Relaxed structures: AgAlSe2

In AgAlSe2, one Al atom in 8 was replaced by Na or Ta. All runs used one cell of 32 atoms, in which the atoms and the lattice relaxed.

AgAlSe2 (I-42d), relaxed in PBE0:
{"group": "I-42d", "cell": {"a": 6.008, "c": 10.977}, "sites": [["Ag", "4a", 0, 0, 0], ["Al", "4b", 0, 0, 0.5], ["Se", "8d", 0.2114, 0.75, 0.625]]}

Na substituting for Al in AgAlSe2 (I-42d), 1 in 8, relaxed in r2SCAN:
{"group": "I-4", "cell": {"a": 8.426, "c": 22.645}, "sites": [["Ag", "4e", 0, 0, 0.2367], ["Ag", "4f", 0, 0.5, 0.5044], ["Ag", "8g", 0.2451, 0.2461, 0.3716], ["Al", "2b", 0, 0, 0.5], ["Al", "2c", 0, 0.5, 0.25], ["Al", "2d", 0, 0.5, 0.75], ["Al", "8g", 0.2332, 0.2474, 0.6275], ["Na", "2a", 0, 0, 0], ["Se", "8g", 0.0124, 0.2556, 0.6948], ["Se", "8g", 0.016, 0.7441, 0.9266], ["Se", "8g", 0.019, 0.7683, 0.4377], ["Se", "8g", 0.0245, 0.2768, 0.1846]]}

Na substituting for Al in AgAlSe2 (I-42d), 1 in 8, relaxed in PBEsol:
{"group": "I-4", "cell": {"a": 8.284, "c": 22.859}, "sites": [["Ag", "4e", 0, 0, 0.2372], ["Ag", "4f", 0, 0.5, 0.5043], ["Ag", "8g", 0.2406, 0.2438, 0.3715], ["Al", "2b", 0, 0, 0.5], ["Al", "2c", 0, 0.5, 0.25], ["Al", "2d", 0, 0.5, 0.75], ["Al", "8g", 0.2336, 0.2489, 0.6273], ["Na", "2a", 0, 0, 0], ["Se", "8g", 0.0098, 0.7419, 0.9265], ["Se", "8g", 0.0103, 0.2517, 0.6948], ["Se", "8g", 0.0174, 0.7635, 0.4382], ["Se", "8g", 0.0195, 0.2735, 0.1842]]}

Na substituting for Al in AgAlSe2 (I-42d), 1 in 8, relaxed in r2SCAN+D3(BJ)-ATM:
{"group": "I-4", "cell": {"a": 8.39, "c": 22.529}, "sites": [["Ag", "4e", 0, 0, 0.2362], ["Ag", "4f", 0, 0.5, 0.5039], ["Ag", "8g", 0.2452, 0.246, 0.3715], ["Al", "2b", 0, 0, 0.5], ["Al", "2c", 0, 0.5, 0.25], ["Al", "2d", 0, 0.5, 0.75], ["Al", "8g", 0.233, 0.2474, 0.6274], ["Na", "2a", 0, 0, 0], ["Se", "8g", 0.0122, 0.255, 0.6949], ["Se", "8g", 0.0157, 0.7443, 0.9269], ["Se", "8g", 0.0185, 0.768, 0.4376], ["Se", "8g", 0.0243, 0.2769, 0.1844]]}

Ta substituting for Al in AgAlSe2 (I-42d), 1 in 8, spin-polarized, relaxed in r2SCAN:
{"group": "I-4", "cell": {"a": 8.49, "c": 22.108}, "sites": [["Ag", "4e", 0, 0, 0.2457], ["Ag", "4f", 0, 0.5, 0.0012], ["Ag", "8g", 0.2477, 0.751, 0.1247], ["Al", "2b", 0, 0, 0.5], ["Al", "2c", 0, 0.5, 0.25], ["Al", "2d", 0, 0.5, 0.75], ["Al", "8g", 0.2425, 0.2463, 0.6273], ["Se", "8g", 0.0126, 0.2651, 0.6897], ["Se", "8g", 0.0186, 0.7698, 0.4372], ["Se", "8g", 0.0215, 0.2714, 0.1868], ["Se", "8g", 0.0222, 0.7588, 0.9346], ["Ta", "2a", 0, 0, 0]]}

Ta substituting for Al in AgAlSe2 (I-42d), 1 in 8, spin-polarized, relaxed in PBEsol:
{"group": "I-4", "cell": {"a": 8.354, "c": 22.281}, "sites": [["Ag", "4e", 0, 0, 0.2464], ["Ag", "4f", 0, 0.5, 0.0004], ["Ag", "8g", 0.2481, 0.7506, 0.1243], ["Al", "2b", 0, 0, 0.5], ["Al", "2c", 0, 0.5, 0.25], ["Al", "2d", 0, 0.5, 0.75], ["Al", "8g", 0.2432, 0.2462, 0.6273], ["Se", "8g", 0.0086, 0.2618, 0.6893], ["Se", "8g", 0.0153, 0.7654, 0.4375], ["Se", "8g", 0.0169, 0.2674, 0.1868], ["Se", "8g", 0.0185, 0.7583, 0.9353], ["Ta", "2a", 0, 0, 0]]}

Ta substituting for Al in AgAlSe2 (I-42d), 1 in 8, spin-polarized, relaxed in r2SCAN+D3(BJ)-ATM:
{"group": "I-4", "cell": {"a": 8.458, "c": 21.993}, "sites": [["Ag", "4e", 0, 0, 0.2455], ["Ag", "4f", 0, 0.5, 0.0017], ["Ag", "8g", 0.2472, 0.7516, 0.1246], ["Al", "2b", 0, 0, 0.5], ["Al", "2c", 0, 0.5, 0.25], ["Al", "2d", 0, 0.5, 0.75], ["Al", "8g", 0.242, 0.246, 0.6274], ["Se", "8g", 0.0118, 0.2647, 0.6897], ["Se", "8g", 0.018, 0.7697, 0.4371], ["Se", "8g", 0.0215, 0.2713, 0.1867], ["Se", "8g", 0.0223, 0.7581, 0.9347], ["Ta", "2a", 0, 0, 0]]}

Ta substituting for Al in AgAlSe2 (I-42d), 1 in 8, spin-polarized, relaxed in PBE0:
{"group": "I-4", "cell": {"a": 8.501, "c": 22.205}, "sites": [["Ag", "4e", 0, 0, 0.246], ["Ag", "4f", 0, 0.5, 0.0011], ["Ag", "8g", 0.2485, 0.7498, 0.125], ["Al", "2b", 0, 0, 0.5], ["Al", "2c", 0, 0.5, 0.25], ["Al", "2d", 0, 0.5, 0.75], ["Al", "8g", 0.243, 0.2465, 0.6273], ["Se", "8g", 0.0141, 0.2658, 0.6897], ["Se", "8g", 0.0194, 0.7703, 0.4372], ["Se", "8g", 0.0219, 0.2719, 0.1869], ["Se", "8g", 0.0224, 0.7593, 0.9343], ["Ta", "2a", 0, 0, 0]]}
